Computed properties of HfIr2NiGe2 (P-4m2)

This crystal was derived from ZrPd2NiGe2 (P-4m2; itself made from PdNiGe by substitution) by replacing Zr by Hf, then replacing Pd by Ir.

We optimised the atoms and lattice with plane-wave PBEsol in VASP, keeping the symmetry. For comparison we relaxed it with the machine-learned potential MACE-MPA-0.

Computing times, on virtual CPUs of a shared AMD EPYC server
Method | k-points | One run
PBEsol (VASP) | 10×10×6 | not given
r2SCAN (GPAW) | 10×10×6 | 3.3 min on 8 CPUs
MS1 (VASP) | 10×10×6 | not given
MACE-MPA-0 | n/a | under 1 s on 1 CPU
One run is the wall time to compute the 6-atom cell from scratch, at fixed geometry with those k-points, plus any analysis of its bands, orbitals and charges, which differs between methods.

A machine-learned potential finds that this structure, once disturbed, distorts and gains at least 125 meV per atom. The properties listed below are for a state with no moment on Ni. The density of states is a broadened average over interpolated bands, and can be 20% or more from the value at the Fermi level itself.

The crystal is tetragonal (P-4m2). Its primitive cell in fractional coordinates:
a, b, c = 3.734, 3.734, 6.647 Å; α, β, γ = 90°, 90°, 90°
Ni 0.5 0.5 0
Ge 0.5 0 0.3284
Ge 0 0.5 0.6716
Hf 0 0 0
Ir 0.5 0 0.709
Ir 0 0.5 0.291

Property | Method and value
Formation energy (eV/atom) | PBEsol gives −0.333, MACE-MPA-0 gives −0.327
Volume per atom (Å³) | PBEsol gives 15.45, MACE-MPA-0 gives 15.94
Density of states at E_F (states/eV per atom) | PBEsol gives 0.71

It has no band gap in PBEsol.

At 0 K, MACE-MPA-0 finds almost no stiffness against one strain.